Relaxed structures: Ba4Zr3PbO12

A uniaxial stress strained Ba4Zr3PbO12 along [111]. Positive strain is tensile. The atoms and the rest of the lattice relaxed, so that the only stress is the imposed one.

Ba4Zr3PbO12 (Im-3m), relaxed in HSE06:
{"group": "Im-3m", "cell": {"a": 8.416}, "sites": [["Ba", "8c", 0.25, 0.25, 0.25], ["O", "12d", 0, 0.25, 0.5], ["O", "12e", 0, 0, 0.2542], ["Pb", "2a", 0, 0, 0], ["Zr", "6b", 0, 0, 0.5]]}

Ba4Zr3PbO12 (Im-3m), relaxed in PBEsol:
{"group": "Im-3m", "cell": {"a": 8.402}, "sites": [["Ba", "8c", 0.25, 0.25, 0.25], ["O", "12d", 0, 0.25, 0.5], ["O", "12e", 0, 0, 0.2552], ["Pb", "2a", 0, 0, 0], ["Zr", "6b", 0, 0, 0.5]]}

Ba4Zr3PbO12 (Im-3m), relaxed in r2SCAN+rVV10:
{"group": "Im-3m", "cell": {"a": 8.42}, "sites": [["Ba", "8c", 0.25, 0.25, 0.25], ["O", "12d", 0, 0.25, 0.5], ["O", "12e", 0, 0, 0.2545], ["Pb", "2a", 0, 0, 0], ["Zr", "6b", 0, 0, 0.5]]}

Ba4Zr3PbO12 (Im-3m), relaxed in r2SCANh:
{"group": "Im-3m", "cell": {"a": 8.422}, "sites": [["Ba", "8c", 0.25, 0.25, 0.25], ["O", "12d", 0, 0.25, 0.5], ["O", "12e", 0, 0, 0.2542], ["Pb", "2a", 0, 0, 0], ["Zr", "6b", 0, 0, 0.5]]}

Ba4Zr3PbO12 (Im-3m), -1.6% uniaxial strain along [111], relaxed in HSE06:
{"group": "R-3m", "cell": {"a": 11.954, "c": 7.172}, "sites": [["Ba", "3b", 0, 0, 0.5], ["Ba", "9d", 0, 0.5, 0.5], ["O", "18g", 0, 0.2499, 0.5], ["O", "18h", 0.0848, 0.1697, 0.169], ["Pb", "3a", 0, 0, 0], ["Zr", "9e", 0, 0.5, 0]]}

Ba4Zr3PbO12 (Im-3m), -1.6% uniaxial strain along [111], relaxed in PBEsol:
{"group": "R-3m", "cell": {"a": 11.936, "c": 7.16}, "sites": [["Ba", "3b", 0, 0, 0.5], ["Ba", "9d", 0, 0.5, 0.5], ["O", "18g", 0, 0.2499, 0.5], ["O", "18h", 0.0852, 0.1703, 0.1695], ["Pb", "3a", 0, 0, 0], ["Zr", "9e", 0, 0.5, 0]]}

Ba4Zr3PbO12 (Im-3m), -1.6% uniaxial strain along [111], relaxed in r2SCAN:
{"group": "R-3m", "cell": {"a": 11.995, "c": 7.197}, "sites": [["Ba", "3b", 0, 0, 0.5], ["Ba", "9d", 0, 0.5, 0.5], ["O", "18g", 0, 0.2499, 0.5], ["O", "18h", 0.085, 0.1699, 0.1692], ["Pb", "3a", 0, 0, 0], ["Zr", "9e", 0, 0.5, 0]]}

Ba4Zr3PbO12 (Im-3m), -1.6% uniaxial strain along [111], relaxed in r2SCAN+rVV10:
{"group": "R-3m", "cell": {"a": 11.96, "c": 7.175}, "sites": [["Ba", "3b", 0, 0, 0.5], ["Ba", "9d", 0, 0.5, 0.5], ["O", "18g", 0, 0.2499, 0.5], ["O", "18h", 0.0849, 0.1698, 0.1692], ["Pb", "3a", 0, 0, 0], ["Zr", "9e", 0, 0.5, 0]]}

Ba4Zr3PbO12 (Im-3m), -1.6% uniaxial strain along [111], relaxed in r2SCANh:
{"group": "R-3m", "cell": {"a": 11.963, "c": 7.177}, "sites": [["Ba", "3b", 0, 0, 0.5], ["Ba", "9d", 0, 0.5, 0.5], ["O", "18g", 0, 0.2499, 0.5], ["O", "18h", 0.0848, 0.1696, 0.169], ["Pb", "3a", 0, 0, 0], ["Zr", "9e", 0, 0.5, 0]]}

Ba4Zr3PbO12 (Im-3m), -0.8% uniaxial strain along [111], relaxed in HSE06:
{"group": "R-3m", "cell": {"a": 11.928, "c": 7.23}, "sites": [["Ba", "3b", 0, 0, 0.5], ["Ba", "9d", 0, 0.5, 0.5], ["O", "18g", 0, 0.2499, 0.5], ["O", "18h", 0.0848, 0.1696, 0.1692], ["Pb", "3a", 0, 0, 0], ["Zr", "9e", 0, 0.5, 0]]}

Ba4Zr3PbO12 (Im-3m), -0.8% uniaxial strain along [111], relaxed in PBEsol:
{"group": "R-3m", "cell": {"a": 11.909, "c": 7.218}, "sites": [["Ba", "3b", 0, 0, 0.5], ["Ba", "9d", 0, 0.5, 0.5], ["O", "18g", 0, 0.2499, 0.5], ["O", "18h", 0.0851, 0.1702, 0.1698], ["Pb", "3a", 0, 0, 0], ["Zr", "9e", 0, 0.5, 0]]}

Ba4Zr3PbO12 (Im-3m), -0.8% uniaxial strain along [111], relaxed in r2SCAN:
{"group": "R-3m", "cell": {"a": 11.969, "c": 7.255}, "sites": [["Ba", "3b", 0, 0, 0.5], ["Ba", "9d", 0, 0.5, 0.5], ["O", "18g", 0, 0.2499, 0.5], ["O", "18h", 0.0849, 0.1698, 0.1695], ["Pb", "3a", 0, 0, 0], ["Zr", "9e", 0, 0.5, 0]]}

Ba4Zr3PbO12 (Im-3m), -0.8% uniaxial strain along [111], relaxed in r2SCAN+rVV10:
{"group": "R-3m", "cell": {"a": 11.933, "c": 7.233}, "sites": [["Ba", "3b", 0, 0, 0.5], ["Ba", "9d", 0, 0.5, 0.5], ["O", "18g", 0, 0.2499, 0.5], ["O", "18h", 0.0849, 0.1697, 0.1694], ["Pb", "3a", 0, 0, 0], ["Zr", "9e", 0, 0.5, 0]]}

Ba4Zr3PbO12 (Im-3m), -0.8% uniaxial strain along [111], relaxed in r2SCANh:
{"group": "R-3m", "cell": {"a": 11.937, "c": 7.236}, "sites": [["Ba", "3b", 0, 0, 0.5], ["Ba", "9d", 0, 0.5, 0.5], ["O", "18g", 0, 0.2499, 0.5], ["O", "18h", 0.0848, 0.1696, 0.1692], ["Pb", "3a", 0, 0, 0], ["Zr", "9e", 0, 0.5, 0]]}

Ba4Zr3PbO12 (Im-3m), +0.8% uniaxial strain along [111], relaxed in HSE06:
{"group": "R-3m", "cell": {"a": 11.877, "c": 7.347}, "sites": [["Ba", "3b", 0, 0, 0.5], ["Ba", "9d", 0, 0.5, 0.5], ["O", "18g", 0, 0.2501, 0.5], ["O", "18h", 0.0847, 0.1694, 0.1697], ["Pb", "3a", 0, 0, 0], ["Zr", "9e", 0, 0.5, 0]]}

Ba4Zr3PbO12 (Im-3m), +0.8% uniaxial strain along [111], relaxed in PBEsol:
{"group": "R-3m", "cell": {"a": 11.855, "c": 7.334}, "sites": [["Ba", "3b", 0, 0, 0.5], ["Ba", "9d", 0, 0.5, 0.5], ["O", "18g", 0, 0.2501, 0.5], ["O", "18h", 0.085, 0.17, 0.1704], ["Pb", "3a", 0, 0, 0], ["Zr", "9e", 0, 0.5, 0]]}

Ba4Zr3PbO12 (Im-3m), +0.8% uniaxial strain along [111], relaxed in r2SCAN:
{"group": "R-3m", "cell": {"a": 11.918, "c": 7.372}, "sites": [["Ba", "3b", 0, 0, 0.5], ["Ba", "9d", 0, 0.5, 0.5], ["O", "18g", 0, 0.2501, 0.5], ["O", "18h", 0.0848, 0.1696, 0.17], ["Pb", "3a", 0, 0, 0], ["Zr", "9e", 0, 0.5, 0]]}

Ba4Zr3PbO12 (Im-3m), +0.8% uniaxial strain along [111], relaxed in r2SCAN+rVV10:
{"group": "R-3m", "cell": {"a": 11.882, "c": 7.35}, "sites": [["Ba", "3b", 0, 0, 0.5], ["Ba", "9d", 0, 0.5, 0.5], ["O", "18g", 0, 0.2501, 0.5], ["O", "18h", 0.0848, 0.1696, 0.1699], ["Pb", "3a", 0, 0, 0], ["Zr", "9e", 0, 0.5, 0]]}

Ba4Zr3PbO12 (Im-3m), +0.8% uniaxial strain along [111], relaxed in r2SCANh:
{"group": "R-3m", "cell": {"a": 11.886, "c": 7.352}, "sites": [["Ba", "3b", 0, 0, 0.5], ["Ba", "9d", 0, 0.5, 0.5], ["O", "18g", 0, 0.2501, 0.5], ["O", "18h", 0.0847, 0.1694, 0.1697], ["Pb", "3a", 0, 0, 0], ["Zr", "9e", 0, 0.5, 0]]}

Ba4Zr3PbO12 (Im-3m), +1.6% uniaxial strain along [111], relaxed in HSE06:
{"group": "R-3m", "cell": {"a": 11.852, "c": 7.405}, "sites": [["Ba", "3b", 0, 0, 0.5], ["Ba", "9d", 0, 0.5, 0.5], ["O", "18g", 0, 0.2501, 0.5], ["O", "18h", 0.0846, 0.1693, 0.17], ["Pb", "3a", 0, 0, 0], ["Zr", "9e", 0, 0.5, 0]]}

Ba4Zr3PbO12 (Im-3m), +1.6% uniaxial strain along [111], relaxed in PBEsol:
{"group": "R-3m", "cell": {"a": 11.829, "c": 7.393}, "sites": [["Ba", "3b", 0, 0, 0.5], ["Ba", "9d", 0, 0.5, 0.5], ["O", "18g", 0, 0.2502, 0.5], ["O", "18h", 0.0849, 0.1699, 0.1707], ["Pb", "3a", 0, 0, 0], ["Zr", "9e", 0, 0.5, 0]]}

Ba4Zr3PbO12 (Im-3m), +1.6% uniaxial strain along [111], relaxed in r2SCAN:
{"group": "R-3m", "cell": {"a": 11.892, "c": 7.431}, "sites": [["Ba", "3b", 0, 0, 0.5], ["Ba", "9d", 0, 0.5, 0.5], ["O", "18g", 0, 0.2501, 0.5], ["O", "18h", 0.0848, 0.1695, 0.1703], ["Pb", "3a", 0, 0, 0], ["Zr", "9e", 0, 0.5, 0]]}

Ba4Zr3PbO12 (Im-3m), +1.6% uniaxial strain along [111], relaxed in r2SCAN+rVV10:
{"group": "R-3m", "cell": {"a": 11.856, "c": 7.408}, "sites": [["Ba", "3b", 0, 0, 0.5], ["Ba", "9d", 0, 0.5, 0.5], ["O", "18g", 0, 0.2501, 0.5], ["O", "18h", 0.0847, 0.1694, 0.1702], ["Pb", "3a", 0, 0, 0], ["Zr", "9e", 0, 0.5, 0]]}

Ba4Zr3PbO12 (Im-3m), +1.6% uniaxial strain along [111], relaxed in r2SCANh:
{"group": "R-3m", "cell": {"a": 11.861, "c": 7.411}, "sites": [["Ba", "3b", 0, 0, 0.5], ["Ba", "9d", 0, 0.5, 0.5], ["O", "18g", 0, 0.2501, 0.5], ["O", "18h", 0.0846, 0.1693, 0.17], ["Pb", "3a", 0, 0, 0], ["Zr", "9e", 0, 0.5, 0]]}

Ba4Zr3PbO12 (Im-3m), +1.6% uniaxial strain along [111], other dimensions held, relaxed in HSE06:
{"group": "R-3m", "cell": {"a": 11.902, "c": 7.405}, "sites": [["Ba", "3b", 0, 0, 0.5], ["Ba", "9d", 0, 0.5, 0.5], ["O", "18g", 0, 0.2501, 0.5], ["O", "18h", 0.0847, 0.1694, 0.17], ["Pb", "3a", 0, 0, 0], ["Zr", "9e", 0, 0.5, 0]]}

Ba4Zr3PbO12 (Im-3m), +1.6% uniaxial strain along [111], other dimensions held, relaxed in PBEsol:
{"group": "R-3m", "cell": {"a": 11.882, "c": 7.393}, "sites": [["Ba", "3b", 0, 0, 0.5], ["Ba", "9d", 0, 0.5, 0.5], ["O", "18g", 0, 0.2501, 0.5], ["O", "18h", 0.085, 0.17, 0.1707], ["Pb", "3a", 0, 0, 0], ["Zr", "9e", 0, 0.5, 0]]}

Ba4Zr3PbO12 (Im-3m), +1.6% uniaxial strain along [111], other dimensions held, relaxed in r2SCAN:
{"group": "R-3m", "cell": {"a": 11.943, "c": 7.431}, "sites": [["Ba", "3b", 0, 0, 0.5], ["Ba", "9d", 0, 0.5, 0.5], ["O", "18g", 0, 0.2501, 0.5], ["O", "18h", 0.0848, 0.1697, 0.1703], ["Pb", "3a", 0, 0, 0], ["Zr", "9e", 0, 0.5, 0]]}

Ba4Zr3PbO12 (Im-3m), +1.6% uniaxial strain along [111], other dimensions held, relaxed in r2SCAN+rVV10:
{"group": "R-3m", "cell": {"a": 11.907, "c": 7.408}, "sites": [["Ba", "3b", 0, 0, 0.5], ["Ba", "9d", 0, 0.5, 0.5], ["O", "18g", 0, 0.2501, 0.5], ["O", "18h", 0.0848, 0.1696, 0.1702], ["Pb", "3a", 0, 0, 0], ["Zr", "9e", 0, 0.5, 0]]}

Ba4Zr3PbO12 (Im-3m), +1.6% uniaxial strain along [111], other dimensions held, relaxed in r2SCANh:
{"group": "R-3m", "cell": {"a": 11.911, "c": 7.411}, "sites": [["Ba", "3b", 0, 0, 0.5], ["Ba", "9d", 0, 0.5, 0.5], ["O", "18g", 0, 0.2501, 0.5], ["O", "18h", 0.0847, 0.1694, 0.1699], ["Pb", "3a", 0, 0, 0], ["Zr", "9e", 0, 0.5, 0]]}
